Relaxed structures: Nb2SSe3

Biaxial strain was applied to Nb2SSe3 in the (0001) plane. Positive strain is tensile. Indices refer to the conventional cell of the ordered crystal (P-6m2). The atoms and the rest of the lattice relaxed, so that the only stress is the imposed one.

Nb2SSe3 (P-6m2), +0.5% biaxial strain in the (0001) plane, relaxed in PBE+D3(BJ):
{"group": "P-6m2", "cell": {"a": 3.415, "c": 24.723}, "sites": [["Nb", "1a", 0, 0, 0], ["Nb", "1b", 0, 0, 0.5], ["Nb", "2i", "2/3", "1/3", 0.2441], ["S", "2g", 0, 0, 0.1838], ["Se", "2g", 0, 0, 0.3133], ["Se", "2i", "2/3", "1/3", 0.0681], ["Se", "2i", "2/3", "1/3", 0.4319]]}

Nb2SSe3 (P-6m2), +1% biaxial strain in the (0001) plane, relaxed in PBE+D3(BJ):
{"group": "P-6m2", "cell": {"a": 3.432, "c": 24.662}, "sites": [["Nb", "1a", 0, 0, 0], ["Nb", "1b", 0, 0, 0.5], ["Nb", "2i", "2/3", "1/3", 0.244], ["S", "2g", 0, 0, 0.1838], ["Se", "2g", 0, 0, 0.3132], ["Se", "2i", "2/3", "1/3", 0.068], ["Se", "2i", "2/3", "1/3", 0.4319]]}

Nb2SSe3 (P-6m2), +1.5% biaxial strain in the (0001) plane, relaxed in PBE+D3(BJ):
{"group": "P-6m2", "cell": {"a": 3.449, "c": 24.605}, "sites": [["Nb", "1a", 0, 0, 0], ["Nb", "1b", 0, 0, 0.5], ["Nb", "2i", "2/3", "1/3", 0.2439], ["S", "2g", 0, 0, 0.1839], ["Se", "2g", 0, 0, 0.3131], ["Se", "2i", "2/3", "1/3", 0.068], ["Se", "2i", "2/3", "1/3", 0.432]]}

Nb2SSe3 (P-6m2), +1.5% biaxial strain in the (0001) plane, other dimensions held, relaxed in PBE+D3(BJ):
{"group": "P-6m2", "cell": {"a": 3.449, "c": 24.783}, "sites": [["Nb", "1a", 0, 0, 0], ["Nb", "1b", 0, 0, 0.5], ["Nb", "2i", "2/3", "1/3", 0.244], ["S", "2g", 0, 0, 0.1844], ["Se", "2g", 0, 0, 0.3127], ["Se", "2i", "2/3", "1/3", 0.0676], ["Se", "2i", "2/3", "1/3", 0.4324]]}
